Tetragonal La3LuAg4O4 from first principles

La3LuAg4O4 was derived from LaAgO (P4/nmm) by replacing 25% of the La by Lu in an ordered pattern.

How was it computed?
Structure relaxed by r2SCAN in a DFT program. Relaxed separately: PBEsol and the machine-learned potential MACE-MPA-0.

Computing times, on virtual CPUs of a shared AMD EPYC server
Method | k-points | One run
r2SCAN | 6×6×6 | 2.1 min on 1 CPU
PBEsol | 6×6×6 | 72 s on 1 CPU
r2SCAN (second run) | 6×6×6 | 82 s on 1 CPU
MACE-MPA-0 | n/a | under 1 s on 1 CPU
One run is the wall time to compute the 12-atom cell from scratch, at fixed geometry with those k-points, plus any analysis of its bands, orbitals and charges, which differs between methods.

The density of states is a broadened average over interpolated bands, and can be 20% or more from the value at the Fermi level itself.

What does the calculation predict?
Property | Method and value
Formation energy (eV/atom) | r2SCAN gives −2.121, PBEsol gives −1.980, MACE-MPA-0 gives −2.111
Volume per atom (Å³) | r2SCAN gives 20.32, PBEsol gives 19.61, MACE-MPA-0 gives 20.41
Density of states within 0.4 eV of E_F (states/eV per atom) | r2SCAN gives 0.22, PBEsol gives 0.23

It has no band gap in r2SCAN.

What is known of its stability?
At 0 K, r2SCAN finds a vibration that is very soft or unstable.

Where are the atoms?
data_La3LuAg4O4
_symmetry_space_group_name_H-M 'I4mm'
_symmetry_Int_Tables_number 107
_cell_length_a 5.621
_cell_length_b 5.621
_cell_length_c 15.435
_cell_angle_alpha 90
_cell_angle_beta 90
_cell_angle_gamma 90
loop_
_atom_site_label
_atom_site_fract_x
_atom_site_fract_y
_atom_site_fract_z
O1 0.2457 0.2457 0.2451
Ag1 0 0 0.9885
Ag2 0 0 0.4609
Ag3 0 0.5 0.0336
Lu1 0 0 0.1824
La1 0 0 0.6649
La2 0 0.5 0.3279